Computed properties of Mg2Zn5STe6 (R3m)

This crystal was built from Cd2Zn5STe6 (R3m; itself made from ZnTe by substitution) by replacing Cd by Mg.

How was it computed?
Structure relaxed by PBE in the program VASP. Relaxed separately: the machine-learned potential SevenNet-0+D3(BJ).

Computing times, on virtual CPUs of a shared server
Method | k-points | One run
PBE (VASP) | 6×6×6 | 2.7 min on 4 CPUs
SevenNet-0+D3(BJ) | n/a | under 1 s on 1 CPU
One run is the wall time to compute the 14-atom cell from scratch, at fixed geometry with those k-points, plus any analysis of its bands, orbitals and charges, which differs between methods.

Spin-orbit coupling is left out of the properties listed below, though the crystal holds Te. The formation energy's elemental references include the S8 molecule.

Where are the atoms?
data_Mg2Zn5STe6
_symmetry_space_group_name_H-M 'R3m'
_symmetry_Int_Tables_number 160
_cell_length_a 4.359
_cell_length_b 4.359
_cell_length_c 75.198
_cell_angle_alpha 90
_cell_angle_beta 90
_cell_angle_gamma 120
loop_
_atom_site_label
_atom_site_fract_x
_atom_site_fract_y
_atom_site_fract_z
S1 0 0 0.7493
Zn1 0 0 0.3608
Zn2 0 0 0.0748
Zn3 0 0 0.7807
Zn4 0 0 0.4949
Zn5 0 0 0.6467
Mg1 0 0 0.2112
Mg2 0 0 0.9299
Te1 0 0 0.0393
Te2 0 0 0.4595
Te3 0 0 0.1738
Te4 0 0 0.8927
Te5 0 0 0.6112
Te6 0 0 0.3253

Mg has 4 Te at 2.75 to 2.81 Å.

What is known of its stability?
At 0 K, SevenNet-0+D3(BJ) finds no imaginary vibration in a supercell of 56 atoms.

What does the calculation predict?
Property | PBE | SevenNet-0+D3(BJ)
Band gap (eV) | 0.69 | n/a
Formation energy (eV/atom) | −0.581 | −0.542
Volume per atom (Å³) | 29.46 | 28.23
Bulk modulus (GPa) | n/a | 46
Harmonic-mean electron mass (m_e) | 0.158 | n/a
Harmonic-mean hole mass (m_e) | 0.28 | n/a

In PBE the gap is direct; the valence edge is mainly Te p.